Relaxed structures: Sc2Pd2Ga

Films of Sc2Pd2Ga were cut with (001) or (100) faces. Each has the bulk's composition, and bare surfaces. Indices refer to the conventional cell of the ordered crystal (Immm). The in-plane lattice was held at the bulk's, and all atoms relaxed.

The (001) surface of Sc2Pd2Ga (Immm), 11.5 Å film, relaxed in r2SCAN (our DFT code):
15
Lattice="5.4729 0 0 0 4.2894 0 0 0 23.7129" pbc="T T F"
Sc 0 0 6.674
Pd 1.329 2.145 7.851
Pd 4.144 2.145 7.851
Ga 2.736 0 8.031
Sc 0 0 9.582
Sc 2.736 2.145 10.278
Pd 1.446 0 11.856
Pd 4.027 0 11.856
Ga 0 2.145 11.856
Sc 2.736 2.145 13.435
Sc 0 0 14.131
Ga 2.736 0 15.682
Pd 1.329 2.145 15.862
Pd 4.144 2.145 15.862
Sc 0 0 17.039

The (001) surface of Sc2Pd2Ga (Immm), 11.5 Å film, relaxed in PBEsol (GPAW):
15
Lattice="5.4314 0 0 0 4.2611 0 0 0 23.7129" pbc="T T F"
Sc 0 0 6.696
Pd 1.318 2.131 7.875
Pd 4.114 2.131 7.875
Ga 2.716 0 8.062
Sc 0 0 9.584
Sc 2.716 2.131 10.29
Pd 1.434 0 11.856
Pd 3.998 0 11.856
Ga 0 2.131 11.856
Sc 2.716 2.131 13.423
Sc 0 0 14.129
Ga 2.716 0 15.651
Pd 1.318 2.131 15.838
Pd 4.114 2.131 15.838
Sc 0 0 17.017
